Relaxed structures: CsNaCdS2

In CsNaCdS2, every S atom was replaced by Se or Te. Each began in the structure of CsNaCdS2, and the atoms and the lattice relaxed within its symmetry.

CsNaCdS2 (I-4m2), relaxed in LDA (GPAW):
{"group": "I-4m2", "cell": {"a": 4.306, "c": 13.744}, "sites": [["Cd", "2c", 0, 0.5, 0.25], ["Cs", "2a", 0, 0, 0], ["Na", "2d", 0, 0.5, 0.75], ["S", "4e", 0, 0, 0.3555]]}

CsNaCdS2 (I-4m2), relaxed in r2SCAN-L (VASP):
{"group": "I-4m2", "cell": {"a": 4.417, "c": 14.238}, "sites": [["Cd", "2c", 0, 0.5, 0.25], ["Cs", "2a", 0, 0, 0], ["Na", "2d", 0, 0.5, 0.75], ["S", "4e", 0, 0, 0.3522]]}

CsNaCdSe2 (I-4m2), relaxed in LDA (GPAW):
{"group": "I-4m2", "cell": {"a": 4.438, "c": 14.216}, "sites": [["Cd", "2c", 0, 0.5, 0.25], ["Cs", "2a", 0, 0, 0], ["Na", "2d", 0, 0.5, 0.75], ["Se", "4e", 0, 0, 0.3596]]}

CsNaCdSe2 (I-4m2), relaxed in r2SCAN-L (VASP):
{"group": "I-4m2", "cell": {"a": 4.553, "c": 14.832}, "sites": [["Cd", "2c", 0, 0.5, 0.25], ["Cs", "2a", 0, 0, 0], ["Na", "2d", 0, 0.5, 0.75], ["Se", "4e", 0, 0, 0.3561]]}

CsNaCdTe2 (I-4m2), relaxed in LDA (GPAW):
{"group": "I-4m2", "cell": {"a": 4.666, "c": 15.137}, "sites": [["Cd", "2c", 0, 0.5, 0.25], ["Cs", "2a", 0, 0, 0], ["Na", "2d", 0, 0.5, 0.75], ["Te", "4e", 0, 0, 0.3636]]}

CsNaCdTe2 (I-4m2), relaxed in r2SCAN-L (VASP):
{"group": "I-4m2", "cell": {"a": 4.803, "c": 15.758}, "sites": [["Cd", "2c", 0, 0.5, 0.25], ["Cs", "2a", 0, 0, 0], ["Na", "2d", 0, 0.5, 0.75], ["Te", "4e", 0, 0, 0.36]]}

CsNaCdSe2 (I-4m2), held on the lattice of CsNaCdS2, relaxed in PBEsol (Quantum ESPRESSO):
{"group": "I-4m2", "cell": {"a": 4.385, "c": 14.057}, "sites": [["Cd", "2c", 0, 0.5, 0.25], ["Cs", "2a", 0, 0, 0], ["Na", "2d", 0, 0.5, 0.75], ["Se", "4e", 0, 0, 0.3639]]}

CsNaCdSe2 (I-4m2), held on the lattice of CsNaCdS2, relaxed in LDA (GPAW):
{"group": "I-4m2", "cell": {"a": 4.306, "c": 13.745}, "sites": [["Cd", "2c", 0, 0.5, 0.25], ["Cs", "2a", 0, 0, 0], ["Na", "2d", 0, 0.5, 0.75], ["Se", "4e", 0, 0, 0.365]]}

CsNaCdSe2 (I-4m2), held on the lattice of CsNaCdS2, relaxed in r2SCAN-L (VASP):
{"group": "I-4m2", "cell": {"a": 4.417, "c": 14.237}, "sites": [["Cd", "2c", 0, 0.5, 0.25], ["Cs", "2a", 0, 0, 0], ["Na", "2d", 0, 0.5, 0.75], ["Se", "4e", 0, 0, 0.362]]}
